Relaxed structures: AgTaO3

In AgTaO3, a fraction x of the Ta atoms was replaced by Sb. Every composition used one cell of 10 atoms with 2 of these sites, and the atoms and the lattice relaxed.

AgTaO3 (R-3c), relaxed in AM05 (SIESTA):
{"group": "R-3c", "cell": {"a": 5.508, "c": 13.747}, "sites": [["Ag", "6a", 0, 0, 0.25], ["O", "18e", 0, 0.4396, 0.25], ["Ta", "6b", 0, 0, 0]]}

Ag2TaSbO6 (R-3), relaxed in AM05 (SIESTA):
{"group": "R-3", "cell": {"a": 5.529, "c": 13.698}, "sites": [["Ag", "6c", 0, 0, 0.2483], ["O", "18f", 0.0027, 0.4276, 0.7492], ["Sb", "3b", 0, 0, 0.5], ["Ta", "3a", 0, 0, 0]]}

AgSbO3 (R-3c), relaxed in PBE (VASP) (doubtful):
{"group": "R-3c", "cell": {"a": 5.593, "c": 13.806}, "sites": [["Ag", "6a", 0, 0, 0.25], ["O", "18e", 0, 0.4126, 0.25], ["Sb", "6b", 0, 0, 0]]}

AgSbO3 (R-3c), relaxed in AM05 (SIESTA):
{"group": "R-3c", "cell": {"a": 5.628, "c": 13.629}, "sites": [["Ag", "6a", 0, 0, 0.25], ["O", "18e", 0, 0.4004, 0.25], ["Sb", "6b", 0, 0, 0]]}
